Tetragonal MgLa2CoCu from first principles

MgLa2CoCu was modelled from MgLa2CoAg (P4/mmm) by replacing Ag by Cu.

Method
The geometry is from r2SCAN (VASP, 500 eV cutoff) under symmetry constraints. Single-point runs followed with the hybrid HSE06 (VASP). Values from PBEsol (VASP) and the machine-learned potential MACE-MPA-0 follow a separate relaxation.

Computing times, on virtual CPUs of a shared Intel Xeon server
Method | k-points | One run
r2SCAN (VASP) | 7×7×7 | not given
PBEsol (VASP) | 7×7×7 | not given
SCAN (VASP) | 7×7×7 | not given
mBEEF (VASP) | 7×7×7 | not given
HSE06 (VASP) | 6×6×6 | not given
MACE-MPA-0 | n/a | under 1 s on 1 CPU
PBEsol+DMFT (w2dynamics) | 8×8×8 | 7.6 min on 8 CPUs
One run is the wall time to compute the 5-atom cell from scratch, at fixed geometry with those k-points, plus any analysis of its bands, orbitals and charges, which differs between methods. HSE06 (VASP) takes its exact exchange from every second k-point along each axis. DMFT's k-points and times are for primitive cells, which can have fewer atoms, and one run covers its bands and all the iterations of its loop.

A machine-learned potential finds that this structure, once disturbed, distorts and gains at least 120 meV per atom. The properties listed below are for a state with no moment on Co. HSE06 tends to make a metal's bands too wide and its moments too large, so a GGA is often nearer to measurement. The density of states is a broadened average over interpolated bands, and can be 20% or more from the value at the Fermi level itself.

Structure
The crystal is tetragonal (P4/mmm). Its primitive cell in POSCAR format:
MgLa2CoCu
1.0
5.1376 0 0
0 5.1376 0
0 0 4.9226
Mg Co Cu La
1 1 1 2
Direct
0 0 0
0 0 0.5
0.5 0.5 0
0 0.5 0.5
0.5 0 0.5

Properties
Formation energy (eV/atom): r2SCAN gives 0.074, PBEsol gives 0.068, MACE-MPA-0 gives 0.045
Volume per atom (Å³): r2SCAN gives 25.99, PBEsol gives 25.10, MACE-MPA-0 gives 26.43
Bulk modulus (GPa): MACE-MPA-0 gives 38
Density of states at E_F (states/eV per atom): r2SCAN gives 0.62, HSE06 gives 0.43, PBEsol gives 0.67

It has no band gap in r2SCAN. It has none in HSE06 either. r2SCAN in the program GPAW has no result, as it didn't converge within the allowed steps. Dynamical mean-field theory (PBEsol+DMFT in w2dynamics; U = 7.3 eV and J = 0.88 eV on Co d; no 4f states) describes the paramagnet at 600 K. Such results depend on U and J. The paramagnet is a Fermi liquid. It has a mass enhancement of 1.0 and no large unscreened d moment.

Stability
At 0 K, MACE-MPA-0 finds it unstable, with imaginary vibration at the zone centre (down to 37i cm⁻¹). In r2SCAN it is unstable against its elements.